Trigonal Ga2B2N3P from first principles

The starting structure is that of BN (F-43m), with 1/4 of the N replaced by P and 1/2 of the B replaced by Ga in one ordered arrangement.

The geometry is from r2SCAN (VASP, 520 eV cutoff) under symmetry constraints. Single-point runs followed with the hybrid HSE06 (VASP). Values from PBEsol (VASP) follow a separate relaxation.

Computing times, on virtual CPUs of a shared Intel Xeon server
Method | k-points | One run
r2SCAN (VASP) | 14×14×14 | 4.7 min on 4 CPUs
PBEsol (VASP) | 14×14×14 | 6 min on 1 CPU
HSE06 (VASP) | 8×8×8 | 1.7 h on 16 CPUs
One run is the wall time to compute the 8-atom cell from scratch, at fixed geometry with those k-points, plus any analysis of its bands, orbitals and charges, which differs between methods.

A machine-learned potential finds that this structure, once disturbed, distorts and gains at least 122 meV per atom. The formation energy's elemental references include orthorhombic P.

The crystal is trigonal (R3m). Its primitive cell in POSCAR format:
Ga2B2N3P
1.0
1.5321 2.6537 0
-1.5321 2.6537 0
0 -1.7691 10.0583
B N P Ga
2 3 1 2
Direct
0.0012 0.0012 0.0036
0.2647 0.2647 0.7942
0.3167 0.3167 0.9501
0.8048 0.8048 0.4145
0.0507 0.0507 0.1522
0.5739 0.5739 0.7216
0.4965 0.4965 0.4895
0.7414 0.7414 0.2243

Property | r2SCAN | HSE06 | PBEsol
Band gap (eV) | 1.08 | 1.78 | 0.80
Formation energy (eV/atom) | −0.500 | n/a | −0.484
Volume per atom (Å³) | 10.22 | n/a | 10.13
Harmonic-mean electron mass (m_e) | 0.273 | n/a | n/a
Harmonic-mean hole mass (m_e) | 0.38 | n/a | 0.39

In r2SCAN the gap is direct; the valence edge is mainly P p and B p; the conduction edge is mainly N s and Ga s.

At 0 K, the machine-learned potential PET-OMAD-S finds it unstable, with imaginary vibration in a supercell of 32 atoms (down to 143i cm⁻¹).